Relaxed structures: La2Ir2Cu

Films of La2Ir2Cu with (100) faces were cut to different thicknesses. Each has the bulk's composition, and bare surfaces. Indices refer to the conventional cell of the ordered crystal (Immm). The in-plane lattice was held at the bulk's, and all atoms relaxed.

La2Ir2Cu (Immm), relaxed in PBEsol:
{"group": "Immm", "cell": {"a": 4.282, "b": 5.72, "c": 8.451}, "sites": [["Cu", "2b", 0, 0.5, 0.5], ["Ir", "4g", 0, 0.2514, 0], ["La", "4i", 0, 0, 0.3023]]}

The (100) surface of La2Ir2Cu (Immm), 4.3 Å film, relaxed in r2SCAN:
10
Lattice="5.8176 0 0 0 8.5234 0 0 0 15.1419" pbc="T T F"
Cu 0 0 6.085
La 2.909 2.15 6.313
La 2.909 6.374 6.313
Ir 1.283 4.262 7.265
Ir 4.535 4.262 7.265
Ir 1.626 0 7.877
Ir 4.192 0 7.877
La 0 2.112 8.829
La 0 6.411 8.829
Cu 2.909 4.262 9.056

The (100) surface of La2Ir2Cu (Immm), 4.3 Å film, relaxed in PBEsol:
10
Lattice="5.7212 0 0 0 8.4506 0 0 0 15.1419" pbc="T T F"
Cu 0 0 6.078
La 2.861 2.085 6.321
La 2.861 6.366 6.321
Ir 1.285 4.225 7.227
Ir 4.436 4.225 7.227
Ir 1.575 0 7.915
Ir 4.146 0 7.915
La 0 2.141 8.821
La 0 6.31 8.821
Cu 2.861 4.225 9.064

The (100) surface of La2Ir2Cu (Immm), 6.4 Å film, relaxed in r2SCAN:
15
Lattice="5.8176 0 0 0 8.5234 0 0 0 17.2829" pbc="T T F"
La 2.909 1.991 6.273
La 2.909 6.532 6.273
Ir 1.351 4.262 6.639
Ir 4.467 4.262 6.639
Cu 0 0 6.775
Ir 1.676 0 8.641
Ir 4.141 0 8.641
La 0 2.511 8.641
Cu 2.909 4.262 8.641
La 0 6.012 8.641
Cu 0 0 10.508
Ir 1.351 4.262 10.643
Ir 4.467 4.262 10.643
La 2.909 1.991 11.01
La 2.909 6.532 11.01

The (100) surface of La2Ir2Cu (Immm), 6.4 Å film, relaxed in PBEsol:
15
Lattice="5.7212 0 0 0 8.4506 0 0 0 17.2829" pbc="T T F"
La 2.861 1.937 6.33
La 2.861 6.514 6.33
Ir 1.337 4.225 6.64
Ir 4.384 4.225 6.64
Cu 0 0 6.725
Ir 1.615 0 8.641
Ir 4.106 0 8.641
La 0 2.504 8.641
Cu 2.861 4.225 8.641
La 0 5.947 8.641
Cu 0 0 10.558
Ir 1.337 4.225 10.643
Ir 4.384 4.225 10.643
La 2.861 1.937 10.952
La 2.861 6.514 10.952

The (100) surface of La2Ir2Cu (Immm), 8.6 Å film, relaxed in r2SCAN:
20
Lattice="5.8176 0 0 0 8.5234 0 0 0 19.4239" pbc="T T F"
La 2.909 1.976 6.291
La 2.909 6.547 6.291
Cu 0 0 6.476
Ir 1.376 4.262 6.849
Ir 4.442 4.262 6.849
Ir 1.593 0 8.397
Ir 4.224 0 8.397
La 0 2.498 8.67
La 0 6.026 8.67
Cu 2.909 4.262 8.873
Cu 0 0 10.551
La 2.909 1.764 10.754
La 2.909 6.76 10.754
Ir 1.315 4.262 11.027
Ir 4.502 4.262 11.027
Ir 1.533 0 12.575
Ir 4.284 0 12.575
Cu 2.909 4.262 12.948
La 0 2.285 13.133
La 0 6.238 13.133

The (100) surface of La2Ir2Cu (Immm), 8.6 Å film, relaxed in PBEsol:
20
Lattice="5.7212 0 0 0 8.4506 0 0 0 19.4239" pbc="T T F"
La 2.861 1.927 6.344
La 2.861 6.524 6.344
Cu 0 0 6.455
Ir 1.356 4.225 6.849
Ir 4.365 4.225 6.849
Ir 1.538 0 8.406
Ir 4.183 0 8.406
La 0 2.492 8.695
La 0 5.959 8.695
Cu 2.861 4.225 8.866
Cu 0 0 10.558
La 2.861 1.733 10.729
La 2.861 6.717 10.729
Ir 1.322 4.225 11.018
Ir 4.399 4.225 11.018
Ir 1.505 0 12.575
Ir 4.217 0 12.575
Cu 2.861 4.225 12.969
La 0 2.299 13.08
La 0 6.152 13.08
